Relaxed structures: CrClBr2

Sheets with different numbers of (001) layers were taken from layered CrClBr2, stacked as in the bulk. Indices refer to the conventional cell of the ordered crystal (C2/m). Each sheet stands free in vacuum, and its atoms and in-plane lattice relaxed.

CrClBr2 (C2/m), spin-polarized, relaxed in rev-vdW-DF2 (VASP):
{"group": "C2/m", "cell": {"a": 6.278, "b": 10.602, "c": 6.375, "beta": 108.3}, "sites": [["Br", "8j", 0.2489, 0.326, 0.2359], ["Cl", "4i", 0.21, 0, 0.2214], ["Cr", "4g", 0, 0.1629, 0]]}

A sheet of CrClBr2 (C2/m), 1 layer, spin-polarized, relaxed in r2SCAN+rVV10 (VASP):
8
Lattice="6.175 -0.0031 0 -2.9715 5.413 0 0 0 15.8555" pbc="T T F"
Br 2.645 0.805 6.486
Br -0.565 2.706 6.486
Cl 2.755 4.653 6.6
Cr 4.683 0.88 7.928
Cr -1.48 4.53 7.928
Cl 0.448 0.757 9.255
Br 3.769 2.704 9.369
Br 0.559 4.605 9.369

A sheet of CrClBr2 (C2/m), 1 layer, spin-polarized, relaxed in rev-vdW-DF2 (VASP):
8
Lattice="6.1687 -0.0029 0 -2.9682 5.4076 0 0 0 15.8555" pbc="T T F"
Br 2.642 0.807 6.487
Br -0.563 2.704 6.487
Cl 2.752 4.648 6.603
Cr 4.679 0.879 7.928
Cr -1.478 4.525 7.928
Cl 0.448 0.757 9.253
Br 3.763 2.7 9.368
Br 0.559 4.598 9.368

A sheet of CrClBr2 (C2/m), 2 layers, spin-polarized, relaxed in r2SCAN+rVV10 (VASP):
16
Lattice="6.1711 -0.0017 0 -2.9684 5.4103 0 0 0 21.9085" pbc="T T F"
Br 2.639 0.801 6.454
Br -0.566 2.699 6.454
Cl 2.753 4.65 6.564
Cr 4.677 0.875 7.895
Cr -1.481 4.522 7.895
Cl 0.444 0.75 9.233
Br 3.752 2.698 9.328
Br 0.562 4.587 9.328
Br 4.6 0.984 12.581
Br -1.349 4.507 12.581
Cl 1.737 2.934 12.676
Cr 3.675 2.807 14.014
Cr 0.694 4.572 14.014
Cl 2.631 4.442 15.344
Br 2.748 0.984 15.455
Br -0.458 2.882 15.455

A sheet of CrClBr2 (C2/m), 2 layers, spin-polarized, relaxed in rev-vdW-DF2 (VASP):
16
Lattice="6.1636 -0.0015 0 -2.9646 5.4038 0 0 0 21.9085" pbc="T T F"
Br 2.635 0.8 6.469
Br -0.565 2.695 6.469
Cl 2.748 4.641 6.581
Cr 4.671 0.871 7.91
Cr -1.482 4.514 7.91
Cl 0.444 0.749 9.246
Br 3.741 2.691 9.341
Br 0.561 4.574 9.341
Br 4.601 0.986 12.568
Br -1.347 4.508 12.568
Cl 1.735 2.93 12.662
Cr 3.672 2.806 13.999
Cr 0.696 4.569 13.999
Cl 2.629 4.44 15.327
Br 2.744 0.984 15.439
Br -0.456 2.879 15.439
